In2NBi (P4/nmm)

In2NBi was derived from La2NBi (P4/nmm) by replacing La by In.

Our DFT code relaxed the cell in PBEsol, with our DFT code's soft PAW datasets, plane waves to 420 eV, Gaussian smearing of 0.1 eV. A copy was also relaxed with the machine-learned potential SevenNet-l3i5 and r2SCAN (VASP).

Computing times, on virtual CPUs of a shared AMD EPYC server
Method | k-points | One run
PBEsol (our DFT code) | 8×8×4 | 38 s on 1 CPU
r2SCAN (VASP) | 8×8×4 | not given
MS0 (VASP) | 8×8×4 | not given
HSE06 (our DFT code) | 8×8×4 | 97 s on 6 CPUs
SevenNet-l3i5 | n/a | under 1 s on 1 CPU
One run is the wall time to compute the 8-atom cell from scratch, at fixed geometry with those k-points, plus any analysis of its bands, orbitals and charges, which differs between methods.

A machine-learned potential finds that this structure, once disturbed, distorts and gains at least 158 meV per atom. PBEsol: This metal's shear constants change too much with the k-mesh or smearing to give. The density of states is a broadened average over interpolated bands, and can be 20% or more from the value at the Fermi level itself.

Formation energy (eV/atom): PBEsol gives 0.278, SevenNet-l3i5 gives 0.306, r2SCAN gives 0.231
Volume per atom (Å³): PBEsol gives 21.51, SevenNet-l3i5 gives 22.73, r2SCAN gives 21.95
Density of states at E_F (states/eV per atom): PBEsol gives 0.42, r2SCAN gives 0.40

It has no band gap in PBEsol. It has none in HSE06 either.

At 0 K, SevenNet-l3i5 finds a vibration that is very soft or unstable. In PBEsol it is unstable against its elements.

{"space_group": "P4/nmm (No. 129, origin choice 1)", "abc_angstrom": [4.438, 4.438, 8.734], "angles": [90, 90, 90], "sites": [["N", "2c", 0.5, 0, 0.0624], ["In", "2a", 0, 0, 0], ["In", "2c", 0.5, 0, 0.3216], ["Bi", "2c", 0, 0.5, 0.3339]]}